Trigonal TaW2Ru9 from first principles

This crystal was derived from TaNb2Ru9 (P-3m1; itself made from NbRu3 by substitution) by replacing Nb by W.

PBEsol: plane-wave DFT (VASP), gave the structure
PET-OMat-S: machine-learned potential, relaxed for itself

Computing times, on virtual CPUs of a shared server
Method | k-points | One run
PBEsol (VASP) | 7×7×5 | 3.7 min on 2 CPUs
PET-OMat-S | n/a | under 1 s on 1 CPU
One run is the wall time to compute the 12-atom cell from scratch, at fixed geometry with those k-points, plus any analysis of its bands, orbitals and charges, which differs between methods.

The density of states is a broadened average over interpolated bands, and can be 20% or more from the value at the Fermi level itself.

Method | Formation energy (eV/atom) | Volume per atom (Å³) | Bulk modulus (GPa) | Density of states within 0.4 eV of E_F (states/eV per atom)
PBEsol | −0.077 | 14.05 | n/a | 0.94
PET-OMat-S | −0.079 | 14.51 | 280 | n/a

It has no band gap in PBEsol, and the states at the Fermi level are mainly Ru d.

At 0 K, PET-OMat-S finds no imaginary vibration in a supercell of 48 atoms.

data_TaW2Ru9
_symmetry_space_group_name_H-M 'P-3m1'
_symmetry_Int_Tables_number 164
_cell_length_a 5.416
_cell_length_b 5.416
_cell_length_c 6.635
_cell_angle_alpha 90
_cell_angle_beta 90
_cell_angle_gamma 120
loop_
_atom_site_label
_atom_site_fract_x
_atom_site_fract_y
_atom_site_fract_z
W1 0.3333 0.6667 0.1686
Ru1 0 0.5 0.5
Ru2 0.3368 0.1684 0.1632
Ta1 0 0 0.5